Tetragonal ZrRuZn5 from first principles

ZrRuZn5 was built from ZrCoZn5 (P4/mmm) by replacing Co by Ru.

The geometry is from r2SCAN (VASP, 450 eV cutoff) under symmetry constraints. Values from PBEsol (VASP) and the machine-learned potential PET-OMat-S follow a separate relaxation.

Computing times, on virtual CPUs of a shared Intel Xeon server
Method | k-points | One run
r2SCAN (VASP) | 10×10×7 | 2.1 min on 8 CPUs
PBEsol (VASP) | 10×10×7 | 85 s on 2 CPUs
TM (VASP) | 10×10×7 | 5.2 min on 4 CPUs
PET-OMat-S | n/a | under 1 s on 1 CPU
One run is the wall time to compute the 7-atom cell from scratch, at fixed geometry with those k-points, plus any analysis of its bands, orbitals and charges, which differs between methods.

The density of states is a broadened average over interpolated bands, and can be 20% or more from the value at the Fermi level itself.

data_ZrRuZn5
_symmetry_space_group_name_H-M 'P4/mmm'
_symmetry_Int_Tables_number 123
_cell_length_a 4.359
_cell_length_b 4.359
_cell_length_c 6.138
_cell_angle_alpha 90
_cell_angle_beta 90
_cell_angle_gamma 90
loop_
_atom_site_label
_atom_site_fract_x
_atom_site_fract_y
_atom_site_fract_z
Ru1 0 0 0.5
Zn1 0.5 0.5 0
Zn2 0 0.5 0.2907
Zr1 0 0 0

At 0 K, PET-OMat-S finds a vibration that is very soft or unstable.

Property | Method and value
Formation energy (eV/atom) | r2SCAN gives −0.130, PBEsol gives −0.086, PET-OMat-S gives −0.132
Volume per atom (Å³) | r2SCAN gives 16.66, PBEsol gives 16.36, PET-OMat-S gives 17.20
Bulk modulus (GPa) | PET-OMat-S gives 97
Density of states at E_F (states/eV per atom) | r2SCAN gives 0.62, PBEsol gives 0.61

It has no band gap in r2SCAN, and the states at the Fermi level are mainly Ru d, Zr d and Zn p.